Tetragonal SnCd2Te3 from first principles

This crystal was modelled from SnGe2Te3 (I4/mmm; itself made from GeTe by substitution) by replacing Ge by Cd.

The geometry is from PBE (GPAW, 550 eV cutoff) under symmetry constraints. Values from the machine-learned potential PET-MAD-S 1.6 follow a separate relaxation.

Computing times, on virtual CPUs of a shared server
Method | k-points | One run
PBE (GPAW) | 9×9×9 | 3.7 min on 8 CPUs
r2SCAN (VASP) | 9×9×9 | not given
PET-MAD-S 1.6 | n/a | under 1 s on 1 CPU
One run is the wall time to compute the 6-atom cell from scratch, at fixed geometry with those k-points, plus any analysis of its bands, orbitals and charges, which differs between methods.

The density of states is a broadened average over interpolated bands, and can be 20% or more from the value at the Fermi level itself.

data_SnCd2Te3
_symmetry_space_group_name_H-M 'I4/mmm'
_symmetry_Int_Tables_number 139
_cell_length_a 4.384
_cell_length_b 4.384
_cell_length_c 18.54
_cell_angle_alpha 90
_cell_angle_beta 90
_cell_angle_gamma 90
loop_
_atom_site_label
_atom_site_fract_x
_atom_site_fract_y
_atom_site_fract_z
Cd1 0 0 0.1672
Sn1 0 0 0.5
Te1 0 0 0
Te2 0 0 0.3314

Method | Formation energy (eV/atom) | Volume per atom (Å³) | Bulk modulus (GPa) | Density of states at E_F (states/eV per atom)
PBE | −0.282 | 29.70 | n/a | 0.28
PET-MAD-S 1.6 | −0.371 | 29.49 | 46 | n/a

It has no band gap in PBE.

At 0 K, PET-MAD-S 1.6 finds no imaginary vibration in a supercell of 24 atoms.